Relaxed structures: Ag

In pure Ag, one Ag atom in 27 was replaced by Pt or Au. All runs used one cell of 27 atoms, in which the atoms and the lattice relaxed.

Pt substituting for Ag in Ag (Fm-3m), 1 in 27, relaxed in r2SCAN (VASP):
{"group": "Fm-3m", "cell": {"a": 12.285}, "sites": [["Ag", "24e", 0, 0, 0.3336], ["Ag", "32f", 0.1666, 0.1666, 0.3334], ["Ag", "48h", 0, 0.1659, 0.1659], ["Pt", "4a", 0, 0, 0]]}
